Computed properties of MoIr4Pt3 (R-3m)

MoIr4Pt3 was modelled from MoRu4Pt3 (R-3m; itself made from Ru by substitution) by replacing Ru by Ir.

Quantum ESPRESSO relaxed the cell in PBE, with PseudoDojo 0.4.1 norm-conserving PBE pseudopotentials, cutoffs of 100 Ry for the orbitals and 400 Ry for the density, and Gaussian smearing of 0.1 eV. A copy was also relaxed with the machine-learned potential SevenNet-l3i5.

Computing times, on virtual CPUs of a shared server
Method | k-points | One run
PBE (Quantum ESPRESSO) | 9×9×9 | 6.6 min on 16 CPUs
r2SCAN (VASP) | 9×9×9 | not given
SevenNet-l3i5 | n/a | under 1 s on 1 CPU
One run is the wall time to compute the 8-atom cell from scratch, at fixed geometry with those k-points, plus any analysis of its bands, orbitals and charges, which differs between methods.

The density of states is a broadened average over interpolated bands, and can be 20% or more from the value at the Fermi level itself.

data_MoIr4Pt3
_symmetry_space_group_name_H-M 'R-3m'
_symmetry_Int_Tables_number 166
_cell_length_a 5.547
_cell_length_b 5.547
_cell_length_c 13.485
_cell_angle_alpha 90
_cell_angle_beta 90
_cell_angle_gamma 120
loop_
_atom_site_label
_atom_site_fract_x
_atom_site_fract_y
_atom_site_fract_z
Mo1 0 0 0.5
Ir1 0 0.5 0
Ir2 0 0 0
Pt1 0 0.5 0.5

Method | Formation energy (eV/atom) | Volume per atom (Å³) | Bulk modulus (GPa) | Density of states at E_F (states/eV per atom)
PBE | −0.040 | 14.97 | n/a | 1.09
SevenNet-l3i5 | −0.066 | 15.13 | 286 | n/a

It has no band gap in PBE, and the states at the Fermi level are mainly Ir d and Pt d.

At 0 K, SevenNet-l3i5 finds no imaginary vibration in a supercell of 64 atoms.